Computed properties of CaVSb2 (R3m)

CaVSb2 was modelled from CaTiSb2 (R3m) by replacing Ti by V.

Our DFT code relaxed the cell in r2SCAN, with our DFT code's soft PAW datasets, plane waves to 500 eV, Gaussian smearing of 0.1 eV. A copy was also relaxed with PBEsol (our DFT code) and the machine-learned potential MACE-MPA-0.

Computing times, on virtual CPUs of a shared AMD EPYC server
Method | k-points | One run
r2SCAN (our DFT code) | 11×11×11 | 2.5 min on 1 CPU
PBEsol (our DFT code) | 11×11×11 | 88 s on 1 CPU
LAK (VASP) | 11×11×11 | not given
r2SCAN+SOC (VASP) | 11×11×11 | not given
MACE-MPA-0 | n/a | under 1 s on 1 CPU
PBEsol+DMFT (w2dynamics) | 10×10×10 | not given
One run is the wall time to compute the 4-atom cell from scratch, at fixed geometry with those k-points, plus any analysis of its bands, orbitals and charges, which differs between methods. DMFT's k-points and times are for primitive cells, which can have fewer atoms, and one run covers its bands and all the iterations of its loop.

r2SCAN tends to overstate a metal's moments. The density of states is a broadened average over interpolated bands, and can be 20% or more from the value at the Fermi level itself. Bulk CaVSb2 was computed with parallel spins. At its relaxed geometry under PBEsol, the lower of two antiparallel starts ends within 15 meV per magnetic atom, so the true order is left open. That test may not hold for r2SCAN, which finds much larger moments.

Property | r2SCAN | PBEsol | MACE-MPA-0
Formation energy (eV/atom) | −0.508 | −0.341 | −0.344
Spin moment per atom (μB) | 0.45 | 0.36 | n/a
Volume per atom (Å³) | 26.23 | 24.93 | 26.31
Bulk modulus (GPa) | n/a | 58 | 47
Density of states at E_F (states/eV per atom) | 0.72 | 0.87 | n/a
Shear modulus (GPa) | n/a | 15 | 16

It has no band gap in r2SCAN, and the states at the Fermi level are mainly V d and Sb p. MS0 in the program VASP has no result, as it relaxes the crystal to another structure. The hybrid HSE12 in our DFT code has no result, as it relaxes the crystal to another structure. Dynamical mean-field theory (PBEsol+DMFT in w2dynamics; U = 4.9 eV and J = 0.64 eV on V d; a static U of 2 eV on Sb p) describes the paramagnet at 600 K. Such results depend on U and J, and some true Mott insulators stay metals. The paramagnet is a metal whose carriers scatter strongly off the large moments of V, so no mass enhancement is given. It has unscreened d moments of up to 2.2 μB.

At 0 K, r2SCAN finds no imaginary vibration at the zone centre, though MACE-MPA-0 finds it unstable, with imaginary vibration in a supercell of 16 atoms (down to 60i cm⁻¹).

The crystal is trigonal (R3m). Its primitive cell in extended XYZ format, in Å:
4
Lattice="2.1348 3.6976 0 -2.1348 3.6976 0 0 -2.465 6.6471" pbc="T T T"
Ca 0 0 0.029
V 0 4.93 3.214
Sb 0 2.465 2
Sb 0 0 4.606